Relaxed structures: AgAsO3

One point defect at a time was put into AgAsO3: Ag-on-As antisite; As interstitial. The perfect cell has 30 atoms. Its lattice was held, and the atoms relaxed.

A neutral Ag-on-As antisite in AgAsO3 (R-3), 30-atom cell, relaxed in r2SCAN:
30
Lattice="0 -2.8287 5.7335 0 5.6573 5.7335 -7.349 -4.243 0" pbc="T T T"
As -4.899 -2.83 0.018
As -2.497 -1.39 0.068
Ag -7.333 -4.189 2.524
Ag -4.802 -2.83 3.243
Ag -2.49 1.33 3.221
O -6.721 -3.006 4.595
O -6.28 -0.061 4.6
O -1.706 3.076 4.636
O -6.415 -5.522 4.734
O -1.932 -2.846 4.689
O -3.938 -1.149 4.666
O -1.476 -0.26 4.658
O -4.25 1.449 4.749
O -4.016 -4.407 4.768
Ag -7.346 -1.408 5.647
As -2.452 -1.414 5.681
As -7.348 -4.296 5.752
As -4.852 0.031 5.762
O -0.955 -1.26 6.748
O -5.856 -4.489 6.804
O -3.082 -2.776 6.776
O -5.695 -1.217 6.76
O -3.323 -0.184 6.751
O -0.647 1.303 6.76
O -5.446 1.419 6.807
O -3.412 3.054 6.837
O -0.986 4.161 6.799
Ag -4.986 -2.81 8.261
Ag -2.376 1.331 8.274
Ag -0.069 2.907 8.951

A neutral Ag-on-As antisite in AgAsO3 (R-3), 30-atom cell, relaxed in PBEsol:
30
Lattice="0 -2.8404 5.6654 0 5.6807 5.6654 -7.3795 -4.2606 0" pbc="T T T"
As -4.921 -2.841 0.027
As -2.501 -1.4 0.078
Ag -0.008 0.048 2.489
Ag -4.813 -2.851 3.219
Ag -2.509 1.335 3.199
O -6.757 -3.02 4.49
O -6.301 -0.063 4.506
O -1.939 -2.86 4.619
O -3.955 -1.154 4.589
O -1.483 -0.264 4.575
O -1.713 3.092 4.551
O -6.442 -5.547 4.66
O -4.029 -4.425 4.701
O -4.265 1.455 4.681
Ag -7.374 -1.412 5.557
As -2.463 -1.419 5.616
As -7.378 -4.306 5.678
As -4.879 0.028 5.697
O -5.878 -4.498 6.745
O -3.094 -2.787 6.727
O -0.96 -1.258 6.691
O -5.726 -1.236 6.686
O -3.339 -0.184 6.697
O -0.655 1.322 6.68
O -0.974 4.176 6.737
O -5.48 1.425 6.755
O -3.425 3.058 6.789
Ag -5.006 -2.808 8.161
Ag -2.354 1.325 8.173
Ag -0.073 2.925 8.859

A neutral As interstitial in AgAsO3 (R-3), 30-atom cell, relaxed in r2SCAN:
31
Lattice="0 -2.8287 5.7335 0 5.6573 5.7335 -7.349 -4.243 0" pbc="T T T"
As -2.456 -1.417 1.953
Ag -7.169 -4.165 2.512
Ag -5.04 -2.588 3.206
Ag -2.37 1.279 3.248
O -4.156 -4.373 4.609
O -6.421 -0.206 4.629
O -6.457 -5.482 4.723
O -6.809 -2.873 4.68
O -3.938 -1.267 4.708
O -4.276 1.42 4.669
O -1.536 -0.206 4.804
O -1.574 2.875 4.767
O -1.719 -2.826 4.857
As -7.337 -1.423 5.699
As -4.902 -0.008 5.693
As -7.34 -4.274 5.78
As -2.45 -1.459 5.778
O -5.824 -1.197 6.695
O -5.449 1.409 6.712
O -3.426 3.065 6.717
O -5.806 -4.483 6.766
O -0.96 -1.21 6.846
O -3.458 -0.302 6.765
O -0.421 1.414 6.812
O -3.103 -2.752 6.919
O -0.835 4.02 6.925
Ag -2.427 1.333 7.585
Ag -5.062 -2.693 8.227
Ag -7.284 -1.324 8.961
As -2.472 1.42 9.853
As -4.909 0.006 11.414

A neutral As interstitial in AgAsO3 (R-3), 30-atom cell, relaxed in PBEsol:
31
Lattice="0 -2.8404 5.6654 0 5.6807 5.6654 -7.3795 -4.2606 0" pbc="T T T"
As -2.613 -1.45 2.01
Ag -7.115 -4.225 2.487
Ag -5.062 -2.522 3.155
Ag -2.279 1.192 3.272
O -4.291 -4.481 4.287
O -1.521 2.935 4.438
O -6.336 -0.204 4.512
O -6.83 -2.936 4.614
O -4.26 1.398 4.568
O -6.535 -5.569 4.669
O -3.943 -1.321 4.72
O -1.532 -0.272 4.777
O -1.779 -2.934 4.954
As -7.354 -1.434 5.619
As -4.883 0 5.646
As -7.36 -4.327 5.75
As -2.459 -1.484 5.802
O -3.305 3.215 6.313
O -5.4 1.458 6.647
O -5.759 -4.507 6.667
O -5.845 -1.134 6.679
O -3.434 -0.241 6.74
O -0.932 -1.245 6.839
O -0.384 1.364 6.801
O -3.167 -2.67 7.026
O -0.936 4.062 7.071
Ag -2.469 1.518 7.351
Ag -5.198 -2.662 8.159
Ag -0.093 2.876 8.918
As -2.541 1.456 9.649
As -4.918 0.002 11.189
